Crystal record: Sc3GaAs4 (P3m1)

This crystal was derived from InN (P63mc) by replacing N by As, then replacing 25% of the In by Ga in an ordered pattern, then replacing In by Sc.

Structure relaxed by PBEsol in our DFT code. Also run on that structure: the hybrid HSE06 (VASP). Relaxed separately: r2SCAN (our DFT code).

Computing times, on virtual CPUs of a shared Intel Xeon (Granite Rapids) server
Method | k-points | One run
PBEsol (our DFT code) | 7×7×2 | 72 s on 1 CPU
r2SCAN (our DFT code) | 7×7×2 | 43 s on 1 CPU
HSE06 (VASP) | 4×4×1 | not given
One run is the wall time to compute the 8-atom cell from scratch, at fixed geometry with those k-points, plus any analysis of its bands, orbitals and charges, which differs between methods.

The cell's proportions changed by 35% as it relaxed. A review of the runs doubts the band gap from HSE06 (VASP), as the k-points may have missed a band edge, or a crossing of bands.

The crystal is trigonal (P3m1). Its primitive cell in POSCAR format:
Sc3GaAs4
1.0
4.5113 0 0
-2.2557 3.9069 0
0 0 11.0389
As Ga Sc
4 1 3
Direct
0.6667 0.3333 0.4782
0.6667 0.3333 0.9633
0.3333 0.6667 0.2117
0.3333 0.6667 0.7138
0.6667 0.3333 0.2457
0.6667 0.3333 0.7206
0.3333 0.6667 0.9569
0.3333 0.6667 0.4699

Sc has 5 As at 2.61 to 2.85 Å; Ga has 4 As at 2.57 to 2.63 Å.

At 0 K, PBEsol finds no imaginary vibration at the zone centre. The machine-learned potential MACE-MPA-0 relaxes the crystal into a higher symmetry, or very nearly so.

Property | PBEsol | HSE06 | r2SCAN
Band gap (eV) | 0.13 | 0.37 | 0.11
Formation energy (eV/atom) | −0.782 | n/a | −0.986
Volume per atom (Å³) | 24.32 | n/a | 24.99
Bulk modulus (GPa) | 61 | n/a | 60
Shear modulus (GPa) | 8 | n/a | 14
Highest TO phonon at Γ (cm⁻¹) | 273 | n/a | 277

The PBEsol gap is so narrow that the bands may be crossed or inverted.